Relaxed structures: Cd3Al

In Cd3Al at 8 GPa, every Al atom was replaced by In or Ta. Each began in the structure of Cd3Al, and the atoms and the lattice relaxed at 8 GPa within its symmetry.

Cd3Al (I4/mmm), at 8 GPa, relaxed in PBE (GPAW):
{"group": "I4/mmm", "cell": {"a": 4.245, "c": 8.447}, "sites": [["Al", "2a", 0, 0, 0], ["Cd", "2b", 0, 0, 0.5], ["Cd", "4d", 0, 0.5, 0.25]]}

Cd3In (I4/mmm), at 8 GPa, relaxed in PBE (GPAW):
{"group": "I4/mmm", "cell": {"a": 4.363, "c": 8.694}, "sites": [["Cd", "2b", 0, 0, 0.5], ["Cd", "4d", 0, 0.5, 0.25], ["In", "2a", 0, 0, 0]]}

Cd3Ta (I4/mmm), at 8 GPa, relaxed in PBE (GPAW):
{"group": "I4/mmm", "cell": {"a": 4.186, "c": 8.583}, "sites": [["Cd", "2b", 0, 0, 0.5], ["Cd", "4d", 0, 0.5, 0.25], ["Ta", "2a", 0, 0, 0]]}
